Relaxed structures: AlAs

A uniaxial stress strained AlAs along [110]. Positive strain is tensile. The atoms and the rest of the lattice relaxed, so that the only stress is the imposed one.

AlAs (P42/mnm), relaxed in LDA (VASP):
{"group": "P4_2/mnm", "cell": {"a": 6.854, "c": 4.014}, "sites": [["Al", "4f", 0.1725, 0.1725, 0], ["As", "4g", 0.1866, 0.8134, 0]]}

AlAs (P42/mnm), relaxed in optPBE-vdW (VASP):
{"group": "P4_2/mnm", "cell": {"a": 6.981, "c": 4.084}, "sites": [["Al", "4f", 0.173, 0.173, 0], ["As", "4g", 0.1859, 0.8141, 0]]}

AlAs (P42/mnm), -1.2% uniaxial strain along [110], relaxed in r2SCAN (VASP):
{"group": "Cmmm", "cell": {"a": 9.628, "b": 9.789, "c": 4.044}, "sites": [["Al", "4g", 0.1716, 0, 0], ["Al", "4j", 0, 0.3274, 0.5], ["As", "4h", 0.1874, 0.5, 0.5], ["As", "4i", 0, 0.1877, 0]]}

AlAs (P42/mnm), -1.2% uniaxial strain along [110], relaxed in PBEsol (GPAW):
{"group": "Cmmm", "cell": {"a": 9.648, "b": 9.81, "c": 4.053}, "sites": [["Al", "4g", 0.1719, 0, 0], ["Al", "4j", 0, 0.3271, 0.5], ["As", "4h", 0.1869, 0.5, 0.5], ["As", "4i", 0, 0.1873, 0]]}

AlAs (P42/mnm), -1.2% uniaxial strain along [110], relaxed in LDA (VASP):
{"group": "Cmmm", "cell": {"a": 9.577, "b": 9.739, "c": 4.025}, "sites": [["Al", "4g", 0.1719, 0, 0], ["Al", "4j", 0, 0.3271, 0.5], ["As", "4h", 0.1871, 0.5, 0.5], ["As", "4i", 0, 0.1875, 0]]}

AlAs (P42/mnm), -1.2% uniaxial strain along [110], relaxed in optPBE-vdW (VASP):
{"group": "Cmmm", "cell": {"a": 9.754, "b": 9.915, "c": 4.093}, "sites": [["Al", "4g", 0.1724, 0, 0], ["Al", "4j", 0, 0.3267, 0.5], ["As", "4h", 0.1865, 0.5, 0.5], ["As", "4i", 0, 0.1868, 0]]}

AlAs (P42/mnm), -2.4% uniaxial strain along [110], relaxed in r2SCAN (VASP):
{"group": "Cmmm", "cell": {"a": 9.511, "b": 9.832, "c": 4.054}, "sites": [["Al", "4g", 0.171, 0, 0], ["Al", "4j", 0, 0.3271, 0.5], ["As", "4h", 0.188, 0.5, 0.5], ["As", "4i", 0, 0.1886, 0]]}

AlAs (P42/mnm), -2.4% uniaxial strain along [110], relaxed in PBEsol (GPAW):
{"group": "Cmmm", "cell": {"a": 9.531, "b": 9.854, "c": 4.064}, "sites": [["Al", "4g", 0.1713, 0, 0], ["Al", "4j", 0, 0.3267, 0.5], ["As", "4h", 0.1876, 0.5, 0.5], ["As", "4i", 0, 0.1883, 0]]}

AlAs (P42/mnm), -2.4% uniaxial strain along [110], relaxed in LDA (VASP):
{"group": "Cmmm", "cell": {"a": 9.461, "b": 9.783, "c": 4.035}, "sites": [["Al", "4g", 0.1713, 0, 0], ["Al", "4j", 0, 0.3267, 0.5], ["As", "4h", 0.1877, 0.5, 0.5], ["As", "4i", 0, 0.1885, 0]]}

AlAs (P42/mnm), -2.4% uniaxial strain along [110], relaxed in optPBE-vdW (VASP):
{"group": "Cmmm", "cell": {"a": 9.636, "b": 9.958, "c": 4.104}, "sites": [["Al", "4g", 0.1719, 0, 0], ["Al", "4j", 0, 0.3263, 0.5], ["As", "4h", 0.1871, 0.5, 0.5], ["As", "4i", 0, 0.1877, 0]]}

AlAs (P42/mnm), -3.6% uniaxial strain along [110], relaxed in r2SCAN (VASP):
{"group": "Cmmm", "cell": {"a": 9.394, "b": 9.875, "c": 4.065}, "sites": [["Al", "4g", 0.1705, 0, 0], ["Al", "4j", 0, 0.3267, 0.5], ["As", "4h", 0.1887, 0.5, 0.5], ["As", "4i", 0, 0.1896, 0]]}

AlAs (P42/mnm), -3.6% uniaxial strain along [110], relaxed in PBEsol (GPAW):
{"group": "Cmmm", "cell": {"a": 9.414, "b": 9.897, "c": 4.076}, "sites": [["Al", "4g", 0.1707, 0, 0], ["Al", "4j", 0, 0.3263, 0.5], ["As", "4h", 0.1883, 0.5, 0.5], ["As", "4i", 0, 0.1893, 0]]}

AlAs (P42/mnm), -3.6% uniaxial strain along [110], relaxed in LDA (VASP):
{"group": "Cmmm", "cell": {"a": 9.344, "b": 9.827, "c": 4.047}, "sites": [["Al", "4g", 0.1707, 0, 0], ["Al", "4j", 0, 0.3263, 0.5], ["As", "4h", 0.1884, 0.5, 0.5], ["As", "4i", 0, 0.1895, 0]]}

AlAs (P42/mnm), -3.6% uniaxial strain along [110], relaxed in optPBE-vdW (VASP):
{"group": "Cmmm", "cell": {"a": 9.517, "b": 10.001, "c": 4.115}, "sites": [["Al", "4g", 0.1713, 0, 0], ["Al", "4j", 0, 0.326, 0.5], ["As", "4h", 0.1878, 0.5, 0.5], ["As", "4i", 0, 0.1887, 0]]}

AlAs (P42/mnm), -3.6% uniaxial strain along [110], other dimensions held, relaxed in r2SCAN (VASP):
{"group": "Cmmm", "cell": {"a": 9.394, "b": 9.745, "c": 4.034}, "sites": [["Al", "4g", 0.1706, 0, 0], ["Al", "4j", 0, 0.3272, 0.5], ["As", "4h", 0.1892, 0.5, 0.5], ["As", "4i", 0, 0.1899, 0]]}

AlAs (P42/mnm), -3.6% uniaxial strain along [110], other dimensions held, relaxed in PBEsol (GPAW):
{"group": "Cmmm", "cell": {"a": 9.414, "b": 9.766, "c": 4.042}, "sites": [["Al", "4g", 0.1708, 0, 0], ["Al", "4j", 0, 0.3269, 0.5], ["As", "4h", 0.1887, 0.5, 0.5], ["As", "4i", 0, 0.1896, 0]]}

AlAs (P42/mnm), -3.6% uniaxial strain along [110], other dimensions held, relaxed in LDA (VASP):
{"group": "Cmmm", "cell": {"a": 9.344, "b": 9.693, "c": 4.014}, "sites": [["Al", "4g", 0.1709, 0, 0], ["Al", "4j", 0, 0.3269, 0.5], ["As", "4h", 0.1889, 0.5, 0.5], ["As", "4i", 0, 0.1898, 0]]}

AlAs (P42/mnm), -3.6% uniaxial strain along [110], other dimensions held, relaxed in optPBE-vdW (VASP):
{"group": "Cmmm", "cell": {"a": 9.517, "b": 9.873, "c": 4.083}, "sites": [["Al", "4g", 0.1714, 0, 0], ["Al", "4j", 0, 0.3265, 0.5], ["As", "4h", 0.1882, 0.5, 0.5], ["As", "4i", 0, 0.1889, 0]]}
